Relaxed structures: AlBN2

In AlBN2, every Al atom was replaced by Sc, In or Sb. Each began in the structure of AlBN2, and the atoms and the lattice relaxed within its symmetry.

AlBN2 (P-3m1), unstable to distortion according to a learned potential, relaxed in rev-vdW-DF2 (VASP):
{"group": "P-3m1", "cell": {"a": 2.875, "c": 13.847}, "sites": [["Al", "2c", 0, 0, 0.131], ["B", "2c", 0, 0, 0.3809], ["N", "2d", "1/3", "2/3", 0.3809], ["N", "2d", "1/3", "2/3", 0.8686]]}

AlBN2 (P-3m1), unstable to distortion according to a learned potential, relaxed in LDA (CP2K):
{"group": "P-3m1", "cell": {"a": 2.83, "c": 13.633}, "sites": [["Al", "2c", 0, 0, 0.1294], ["B", "2c", 0, 0, 0.3797], ["N", "2d", "1/3", "2/3", 0.3798], ["N", "2d", "1/3", "2/3", 0.87]]}

ScBN2 (P-3m1), unstable to distortion according to a learned potential, relaxed in rev-vdW-DF2 (VASP):
{"group": "P-3m1", "cell": {"a": 2.934, "c": 10.621}, "sites": [["B", "2c", 0, 0, 0.4157], ["N", "2d", "1/3", "2/3", 0.3716], ["N", "2d", "1/3", "2/3", 0.9055], ["Sc", "2c", 0, 0, 0.1813]]}

ScBN2 (P-3m1), unstable to distortion according to a learned potential, relaxed in LDA (CP2K):
{"group": "P-3m1", "cell": {"a": 2.885, "c": 10.437}, "sites": [["B", "2c", 0, 0, 0.4143], ["N", "2d", "1/3", "2/3", 0.3714], ["N", "2d", "1/3", "2/3", 0.9082], ["Sc", "2c", 0, 0, 0.1801]]}

SbBN2 (P-3m1), relaxed in LDA (CP2K):
{"group": "P-3m1", "cell": {"a": 2.84, "c": 15.713}, "sites": [["B", "2c", 0, 0, 0.3955], ["N", "2d", "1/3", "2/3", 0.3957], ["N", "2d", "1/3", "2/3", 0.913], ["Sb", "2c", 0, 0, 0.1619]]}

ScBN2 (P-3m1), held on the lattice of AlBN2, relaxed in rev-vdW-DF2 (VASP):
{"group": "P-3m1", "cell": {"a": 2.875, "c": 13.846}, "sites": [["B", "2c", 0, 0, 0.3864], ["N", "2d", "1/3", "2/3", 0.3887], ["N", "2d", "1/3", "2/3", 0.8055], ["Sc", "2c", 0, 0, 0.1249]]}

ScBN2 (P-3m1), held on the lattice of AlBN2, relaxed in LDA (CP2K):
{"group": "P-3m1", "cell": {"a": 2.83, "c": 13.631}, "sites": [["B", "2c", 0, 0, 0.386], ["N", "2d", "1/3", "2/3", 0.3885], ["N", "2d", "1/3", "2/3", 0.8044], ["Sc", "2c", 0, 0, 0.1255]]}
